Relaxed structures: Hf4NbN4

One point defect at a time was put into Hf4NbN4: Nb vacancy; Hf vacancy; Nb-on-Hf antisite. The perfect cell has 36 atoms. Its lattice was held, and the atoms relaxed.

A neutral Nb vacancy in Hf4NbN4 (I4/m), 36-atom cell, relaxed in r2SCAN:
{"group": "I4/m", "cell": {"a": 9.97, "c": 9.102}, "sites": [["Hf", "8h", 0.094, 0.705, 0.5], ["Hf", "8h", 0.0967, 0.7056, 0], ["Hf", "16i", 0.1007, 0.2071, 0.2459], ["N", "8h", 0.1041, 0.2049, 0], ["N", "8h", 0.1057, 0.2023, 0.5], ["N", "16i", 0.102, 0.7048, 0.2485], ["Nb", "2b", 0, 0, 0.5], ["Nb", "4d", 0, 0.5, 0.25]]}

A neutral Nb vacancy in Hf4NbN4 (I4/m), 36-atom cell, relaxed in PBEsol:
{"group": "I4/m", "cell": {"a": 9.908, "c": 9.057}, "sites": [["Hf", "8h", 0.0944, 0.706, 0.5], ["Hf", "8h", 0.0976, 0.7066, 0], ["Hf", "16i", 0.1011, 0.2067, 0.2453], ["N", "8h", 0.1033, 0.2041, 0], ["N", "8h", 0.1048, 0.2006, 0.5], ["N", "16i", 0.1011, 0.7025, 0.2487], ["Nb", "2b", 0, 0, 0.5], ["Nb", "4d", 0, 0.5, 0.25]]}

A neutral Hf vacancy in Hf4NbN4 (I4/m), 36-atom cell, relaxed in r2SCAN:
35
Lattice="0 7.0495 4.5509 7.0495 0 -4.5509 0 7.0495 -4.5509" pbc="T T T"
Hf 6.321 4.912 -6.831
Hf 4.869 7.809 -6.787
Hf 5.556 2.845 -4.551
N 6.361 4.925 -4.551
Hf 4.218 5.728 -4.551
N 2.105 6.276 -4.551
Nb 0.052 7.077 -4.551
N 5.008 7.745 -4.551
Hf 5.652 9.813 -4.551
N 6.372 11.962 -4.551
Hf 0.773 9.139 -2.354
N 2.834 1.406 -2.317
N 5.679 2.818 -2.262
Nb 3.513 3.52 -2.287
N 1.375 4.217 -2.26
Hf 6.321 4.912 -2.271
N 4.223 5.691 -2.28
Hf 2.125 6.353 -2.342
Hf 4.869 7.809 -2.315
N 5.679 9.867 -2.289
Nb 3.513 10.569 -2.263
N 1.375 11.267 -2.291
N 4.223 12.741 -2.27
N 2.834 8.455 -2.234
N 0.615 2.167 0
Hf 1.388 4.21 0
Hf 4.239 5.655 0
N 2.165 6.33 0
Nb 0.086 7.038 0
N 4.921 7.757 0
Hf 2.788 8.434 0
N 0.685 9.161 0
Hf 1.408 11.239 0
Hf 2.125 6.353 2.342
Hf 0.773 9.139 2.354

A neutral Hf vacancy in Hf4NbN4 (I4/m), 36-atom cell, relaxed in PBEsol:
35
Lattice="0 7.0063 4.5287 7.0063 0 -4.5287 0 7.0063 -4.5287" pbc="T T T"
Hf 6.277 4.876 -6.796
Hf 4.837 7.762 -6.753
Hf 5.549 2.811 -4.529
N 6.32 4.9 -4.529
Hf 4.202 5.698 -4.529
N 2.084 6.26 -4.529
Nb 0.038 7.029 -4.529
N 4.971 7.695 -4.529
Hf 5.627 9.747 -4.529
N 6.332 11.899 -4.529
N 2.818 1.407 -2.297
N 5.627 2.807 -2.255
Nb 3.49 3.494 -2.269
N 1.383 4.191 -2.253
Hf 6.277 4.876 -2.262
N 4.192 5.637 -2.272
Hf 2.124 6.306 -2.328
Hf 4.837 7.762 -2.305
Hf 0.767 9.1 -2.333
N 5.627 9.813 -2.274
Nb 3.49 10.5 -2.26
N 1.383 11.197 -2.276
N 4.192 12.643 -2.257
N 2.818 8.413 -2.232
N 0.627 2.129 0
Hf 1.373 4.192 0
Hf 4.225 5.636 0
N 2.139 6.297 0
Nb 0.076 6.992 0
N 4.899 7.711 0
Hf 2.767 8.373 0
N 0.684 9.095 0
Hf 1.378 11.184 0
Hf 2.124 6.306 2.328
Hf 0.767 9.1 2.333

A neutral Nb-on-Hf antisite in Hf4NbN4 (I4/m), 36-atom cell, relaxed in r2SCAN:
36
Lattice="0 7.0495 4.5509 7.0495 0 -4.5509 0 7.0495 -4.5509" pbc="T T T"
Hf 6.329 4.928 -6.829
Hf 4.915 7.777 -6.826
Hf 5.633 2.819 -4.551
N 6.351 4.913 -4.551
Hf 4.229 5.651 -4.551
N 2.14 6.322 -4.551
Nb 0.033 7.058 -4.551
N 4.936 7.739 -4.551
Nb 2.838 8.459 -4.551
Hf 5.613 9.863 -4.551
N 6.348 11.964 -4.551
N 2.825 1.384 -2.282
N 5.674 2.817 -2.269
N 1.381 4.226 -2.269
Hf 6.329 4.928 -2.273
N 4.224 5.674 -2.279
Hf 2.114 6.338 -2.283
Hf 4.915 7.777 -2.276
N 2.825 8.434 -2.269
Hf 0.727 9.164 -2.293
N 5.674 9.867 -2.282
Nb 3.521 10.557 -2.304
N 1.381 11.276 -2.281
N 4.224 12.724 -2.271
Nb 3.521 3.507 -2.246
N 0.691 2.148 0
Hf 1.421 4.217 0
Hf 4.233 5.646 0
N 2.138 6.355 0
Nb 0.004 7.052 0
N 4.917 7.757 0
Hf 2.808 8.47 0
N 0.688 9.193 0
Hf 1.399 11.277 0
Hf 2.114 6.338 2.283
Hf 0.727 9.164 2.293

A neutral Nb-on-Hf antisite in Hf4NbN4 (I4/m), 36-atom cell, relaxed in PBEsol:
36
Lattice="0 7.0063 4.5287 7.0063 0 -4.5287 0 7.0063 -4.5287" pbc="T T T"
Hf 6.284 4.886 -6.795
Hf 4.877 7.734 -6.79
Hf 5.619 2.788 -4.529
N 6.315 4.897 -4.529
Hf 4.216 5.627 -4.529
N 2.113 6.289 -4.529
Nb 0.027 7.013 -4.529
N 4.904 7.697 -4.529
Nb 2.796 8.377 -4.529
Hf 5.597 9.793 -4.529
N 6.311 11.905 -4.529
N 2.81 1.393 -2.264
N 5.621 2.803 -2.259
N 1.39 4.198 -2.259
Hf 6.284 4.886 -2.263
N 4.196 5.622 -2.267
Hf 2.116 6.293 -2.273
Hf 4.877 7.734 -2.268
N 2.81 8.4 -2.265
Hf 0.727 9.122 -2.278
N 5.621 9.81 -2.27
Nb 3.501 10.495 -2.288
N 1.39 11.205 -2.269
N 4.196 12.628 -2.261
Nb 3.501 3.489 -2.241
N 0.698 2.118 0
Hf 1.397 4.206 0
Hf 4.218 5.626 0
N 2.11 6.317 0
Nb 0.001 7.01 0
N 4.9 7.706 0
Hf 2.781 8.401 0
N 0.683 9.124 0
Hf 1.379 11.22 0
Hf 2.116 6.293 2.273
Hf 0.727 9.122 2.278
